Relaxed structures: Hf2CSi

Hydrostatic pressure was applied to Hf2CSi. The atoms and the lattice relaxed at each pressure.

Hf2CSi (R-3m), at 2 GPa, relaxed in PBE (VASP):
{"group": "R-3m", "cell": {"a": 3.284, "c": 19.837}, "sites": [["C", "3b", 0, 0, 0.5], ["Hf", "6c", 0, 0, 0.2303], ["Si", "3a", 0, 0, 0]]}

Hf2CSi (R-3m), at 4 GPa, relaxed in PBE (VASP):
{"group": "R-3m", "cell": {"a": 3.271, "c": 19.763}, "sites": [["C", "3b", 0, 0, 0.5], ["Hf", "6c", 0, 0, 0.2306], ["Si", "3a", 0, 0, 0]]}

Hf2CSi (R-3m), at 8 GPa, relaxed in PBE (VASP):
{"group": "R-3m", "cell": {"a": 3.247, "c": 19.628}, "sites": [["C", "3b", 0, 0, 0.5], ["Hf", "6c", 0, 0, 0.2309], ["Si", "3a", 0, 0, 0]]}
